Crystal record: LaAgGa6 (P4/mmm)

The starting structure is a calculated one from the Alexandria database (agm002338494).

The DFT code relaxed the cell in r2SCAN, with the DFT code's soft PAW datasets, plane waves to 500 eV, Gaussian smearing of 0.1 eV. A copy was also relaxed with PBEsol.

Computing times, on virtual CPUs of a shared AMD EPYC server
Method | k-points | One run
r2SCAN | 9×9×5 | 55 s on 1 CPU
PBEsol | 9×9×5 | 30 s on 1 CPU
r2SCAN+SOC | 9×9×5 | 2.2 min on 12 CPUs
HSE06 | 7×7×4 | 64 s on 4 CPUs
HSE03 | 7×7×4 | 65 s on 4 CPUs
One run is the wall time to compute the 8-atom cell from scratch, at fixed geometry with those k-points, plus any analysis of its bands, orbitals and charges, which differs between methods.

The resistivity is only the part that phonons cause in a perfect, ordered crystal, by the Boltzmann equation with harmonic phonons and no thermal expansion. In tests, half of 74 compounds measured 1.1 to 2 times r2SCAN's value, or 1.2 to 2.1 times PBEsol's, in part from their defects. A quarter measured more, carbides often several times as much, and a few about a third less than was computed. The mean over directions is the inverse of the mean conductivity, and is near a polycrystal's value.

Method | Formation energy (eV/atom) | Volume per atom (Å³) | Resistivity from phonons at 300 K (mean over directions), in μΩ cm | Bulk modulus (GPa)
r2SCAN | −0.380 | 19.76 | 21.9 | n/a
PBEsol | −0.376 | 19.32 | 20.3 | 79

It has no band gap in r2SCAN. It has none in HSE06 or HSE03 either.

At 0 K, r2SCAN finds no imaginary vibration in a supercell of 144 atoms, though the machine-learned potential PET-OMAD-S finds a vibration that is very soft or unstable.

The crystal is tetragonal (P4/mmm). Its primitive cell in JSON:
{"lattice_angstrom": [[4.5422, 0.0, 0.0], [0.0, 4.5422, 0.0], [0.0, 0.0, 7.6628]], "species": ["Ga", "Ga", "Ga", "Ga", "Ga", "Ga", "Ag", "La"], "fractional": [[0.5, 0.5, 0.159], [0.5, 0.5, 0.841], [0.0, 0.5, 0.3244], [0.0, 0.5, 0.6756], [0.5, 0.0, 0.3244], [0.5, 0.0, 0.6756], [0.0, 0.0, 0.5], [0.0, 0.0, 0.0]]}